Relaxed structures: Cd5HgS4Se2

In Cd5HgS4Se2, every Cd atom was replaced by Mg, Mn, Zn or Pb. Each began in the structure of Cd5HgS4Se2, and the atoms and the lattice relaxed within its symmetry.

Cd5HgS4Se2 (P3m1), relaxed in PBEsol (VASP):
{"group": "P3m1", "cell": {"a": 4.197, "c": 20.523}, "sites": [["Cd", "1a", 0, 0, 0.1592], ["Cd", "1a", 0, 0, 0.8361], ["Cd", "1c", "2/3", "1/3", 0.3351], ["Cd", "1c", "2/3", "1/3", 0.6748], ["Cd", "1c", "2/3", "1/3", 0.9977], ["Hg", "1a", 0, 0, 0.4981], ["S", "1a", 0, 0, 0.9597], ["S", "1c", "2/3", "1/3", 0.1212], ["S", "1c", "2/3", "1/3", 0.4584], ["S", "1c", "2/3", "1/3", 0.7981], ["Se", "1a", 0, 0, 0.288], ["Se", "1a", 0, 0, 0.6277]]}

Cd5HgS4Se2 (P3m1), relaxed in SCAN+rVV10 (VASP):
{"group": "P3m1", "cell": {"a": 4.202, "c": 20.538}, "sites": [["Cd", "1a", 0, 0, 0.1589], ["Cd", "1a", 0, 0, 0.836], ["Cd", "1c", "2/3", "1/3", 0.3349], ["Cd", "1c", "2/3", "1/3", 0.6748], ["Cd", "1c", "2/3", "1/3", 0.9972], ["Hg", "1a", 0, 0, 0.4985], ["S", "1a", 0, 0, 0.9597], ["S", "1c", "2/3", "1/3", 0.1212], ["S", "1c", "2/3", "1/3", 0.4588], ["S", "1c", "2/3", "1/3", 0.7983], ["Se", "1a", 0, 0, 0.288], ["Se", "1a", 0, 0, 0.6278]]}

Mg5HgS4Se2 (P3m1), relaxed in PBEsol (VASP):
{"group": "P3m1", "cell": {"a": 4.117, "c": 19.753}, "sites": [["Hg", "1a", 0, 0, 0.4994], ["Mg", "1a", 0, 0, 0.155], ["Mg", "1a", 0, 0, 0.8373], ["Mg", "1c", "2/3", "1/3", 0.3304], ["Mg", "1c", "2/3", "1/3", 0.6781], ["Mg", "1c", "2/3", "1/3", 0.9962], ["S", "1a", 0, 0, 0.9611], ["S", "1c", "2/3", "1/3", 0.12], ["S", "1c", "2/3", "1/3", 0.455], ["S", "1c", "2/3", "1/3", 0.8021], ["Se", "1a", 0, 0, 0.2856], ["Se", "1a", 0, 0, 0.6339]]}

Mg5HgS4Se2 (P3m1), relaxed in r2SCAN (VASP):
{"group": "P3m1", "cell": {"a": 4.118, "c": 19.871}, "sites": [["Hg", "1a", 0, 0, 0.5001], ["Mg", "1a", 0, 0, 0.1555], ["Mg", "1a", 0, 0, 0.8377], ["Mg", "1c", "2/3", "1/3", 0.3297], ["Mg", "1c", "2/3", "1/3", 0.6784], ["Mg", "1c", "2/3", "1/3", 0.9967], ["S", "1a", 0, 0, 0.9608], ["S", "1c", "2/3", "1/3", 0.1198], ["S", "1c", "2/3", "1/3", 0.4535], ["S", "1c", "2/3", "1/3", 0.8017], ["Se", "1a", 0, 0, 0.2853], ["Se", "1a", 0, 0, 0.6347]]}

Mn5HgS4Se2 (P3m1), spin-polarized, relaxed in PBEsol (VASP):
{"group": "P3m1", "cell": {"a": 4.039, "c": 19.516}, "sites": [["Hg", "1a", 0, 0, 0.5012], ["Mn", "1a", 0, 0, 0.1528], ["Mn", "1a", 0, 0, 0.8382], ["Mn", "1c", "2/3", "1/3", 0.3298], ["Mn", "1c", "2/3", "1/3", 0.6823], ["Mn", "1c", "2/3", "1/3", 0.9953], ["S", "1a", 0, 0, 0.9617], ["S", "1c", "2/3", "1/3", 0.1193], ["S", "1c", "2/3", "1/3", 0.45], ["S", "1c", "2/3", "1/3", 0.8041], ["Se", "1a", 0, 0, 0.2831], ["Se", "1a", 0, 0, 0.6363]]}

Mn5HgS4Se2 (P3m1), spin-polarized, relaxed in r2SCAN (VASP):
{"group": "P3m1", "cell": {"a": 4.105, "c": 19.854}, "sites": [["Hg", "1a", 0, 0, 0.5002], ["Mn", "1a", 0, 0, 0.1553], ["Mn", "1a", 0, 0, 0.8378], ["Mn", "1c", "2/3", "1/3", 0.3305], ["Mn", "1c", "2/3", "1/3", 0.6794], ["Mn", "1c", "2/3", "1/3", 0.9966], ["S", "1a", 0, 0, 0.9609], ["S", "1c", "2/3", "1/3", 0.1197], ["S", "1c", "2/3", "1/3", 0.4521], ["S", "1c", "2/3", "1/3", 0.8021], ["Se", "1a", 0, 0, 0.2847], ["Se", "1a", 0, 0, 0.6347]]}

Zn5HgS4Se2 (P3m1), relaxed in HSE06 (VASP):
{"group": "P3m1", "cell": {"a": 3.952, "c": 19.507}, "sites": [["Hg", "1a", 0, 0, 0.5021], ["S", "1a", 0, 0, 0.9605], ["S", "1c", "2/3", "1/3", 0.1187], ["S", "1c", "2/3", "1/3", 0.4473], ["S", "1c", "2/3", "1/3", 0.8024], ["Se", "1a", 0, 0, 0.2825], ["Se", "1a", 0, 0, 0.637], ["Zn", "1a", 0, 0, 0.156], ["Zn", "1a", 0, 0, 0.84], ["Zn", "1c", "2/3", "1/3", 0.3274], ["Zn", "1c", "2/3", "1/3", 0.682], ["Zn", "1c", "2/3", "1/3", 0.9981]]}

Zn5HgS4Se2 (P3m1), relaxed in PBEsol (VASP):
{"group": "P3m1", "cell": {"a": 3.904, "c": 19.345}, "sites": [["Hg", "1a", 0, 0, 0.5028], ["S", "1a", 0, 0, 0.9606], ["S", "1c", "2/3", "1/3", 0.1183], ["S", "1c", "2/3", "1/3", 0.4461], ["S", "1c", "2/3", "1/3", 0.8029], ["Se", "1a", 0, 0, 0.2817], ["Se", "1a", 0, 0, 0.6377], ["Zn", "1a", 0, 0, 0.1554], ["Zn", "1a", 0, 0, 0.8404], ["Zn", "1c", "2/3", "1/3", 0.3269], ["Zn", "1c", "2/3", "1/3", 0.683], ["Zn", "1c", "2/3", "1/3", 0.9981]]}

Pb5HgS4Se2 (P-6m2), unstable to distortion according to a learned potential, relaxed in PBEsol (VASP):
{"group": "P-6m2", "cell": {"a": 4.991, "c": 17.496}, "sites": [["Hg", "1a", 0, 0, 0], ["Pb", "1f", "2/3", "1/3", 0.5], ["Pb", "2g", 0, 0, 0.3344], ["Pb", "2i", "2/3", "1/3", 0.1598], ["S", "1b", 0, 0, 0.5], ["S", "1e", "2/3", "1/3", 0], ["S", "2i", "2/3", "1/3", 0.3327], ["Se", "2g", 0, 0, 0.1557]]}

Pb5HgS4Se2 (P-6m2), unstable to distortion according to a learned potential, relaxed in r2SCAN (VASP):
{"group": "P-6m2", "cell": {"a": 5.049, "c": 17.69}, "sites": [["Hg", "1a", 0, 0, 0], ["Pb", "1f", "2/3", "1/3", 0.5], ["Pb", "2g", 0, 0, 0.3346], ["Pb", "2i", "2/3", "1/3", 0.1585], ["S", "1b", 0, 0, 0.5], ["S", "1e", "2/3", "1/3", 0], ["S", "2i", "2/3", "1/3", 0.3334], ["Se", "2g", 0, 0, 0.1547]]}

Pb5HgS4Se2 (P-6m2), unstable to distortion according to a learned potential, relaxed in SCAN+rVV10 (VASP):
{"group": "P-6m2", "cell": {"a": 5.008, "c": 17.582}, "sites": [["Hg", "1a", 0, 0, 0], ["Pb", "1f", "2/3", "1/3", 0.5], ["Pb", "2g", 0, 0, 0.3346], ["Pb", "2i", "2/3", "1/3", 0.1587], ["S", "1b", 0, 0, 0.5], ["S", "1e", "2/3", "1/3", 0], ["S", "2i", "2/3", "1/3", 0.3332], ["Se", "2g", 0, 0, 0.1548]]}

Mn5HgS4Se2 (P3m1), held on the lattice of Cd5HgS4Se2, spin-polarized, relaxed in HSE06 (VASP):
{"group": "P3m1", "cell": {"a": 4.237, "c": 20.698}, "sites": [["Hg", "1a", 0, 0, 0.4996], ["Mn", "1a", 0, 0, 0.157], ["Mn", "1a", 0, 0, 0.8375], ["Mn", "1c", "2/3", "1/3", 0.3321], ["Mn", "1c", "2/3", "1/3", 0.6778], ["Mn", "1c", "2/3", "1/3", 0.9973], ["S", "1a", 0, 0, 0.9599], ["S", "1c", "2/3", "1/3", 0.1196], ["S", "1c", "2/3", "1/3", 0.4541], ["S", "1c", "2/3", "1/3", 0.8], ["Se", "1a", 0, 0, 0.2862], ["Se", "1a", 0, 0, 0.6329]]}

Mn5HgS4Se2 (P3m1), held on the lattice of Cd5HgS4Se2, spin-polarized, relaxed in PBEsol (VASP):
{"group": "P3m1", "cell": {"a": 4.196, "c": 20.524}, "sites": [["Hg", "1a", 0, 0, 0.4994], ["Mn", "1a", 0, 0, 0.156], ["Mn", "1a", 0, 0, 0.8384], ["Mn", "1c", "2/3", "1/3", 0.3314], ["Mn", "1c", "2/3", "1/3", 0.6801], ["Mn", "1c", "2/3", "1/3", 0.9972], ["S", "1a", 0, 0, 0.9602], ["S", "1c", "2/3", "1/3", 0.119], ["S", "1c", "2/3", "1/3", 0.4511], ["S", "1c", "2/3", "1/3", 0.8014], ["Se", "1a", 0, 0, 0.285], ["Se", "1a", 0, 0, 0.6349]]}

Mn5HgS4Se2 (P3m1), held on the lattice of Cd5HgS4Se2, spin-polarized, relaxed in r2SCAN (VASP):
{"group": "P3m1", "cell": {"a": 4.234, "c": 20.685}, "sites": [["Hg", "1a", 0, 0, 0.4996], ["Mn", "1a", 0, 0, 0.1567], ["Mn", "1a", 0, 0, 0.8382], ["Mn", "1c", "2/3", "1/3", 0.3312], ["Mn", "1c", "2/3", "1/3", 0.6789], ["Mn", "1c", "2/3", "1/3", 0.9974], ["S", "1a", 0, 0, 0.9602], ["S", "1c", "2/3", "1/3", 0.1193], ["S", "1c", "2/3", "1/3", 0.4522], ["S", "1c", "2/3", "1/3", 0.8007], ["Se", "1a", 0, 0, 0.2855], ["Se", "1a", 0, 0, 0.6341]]}
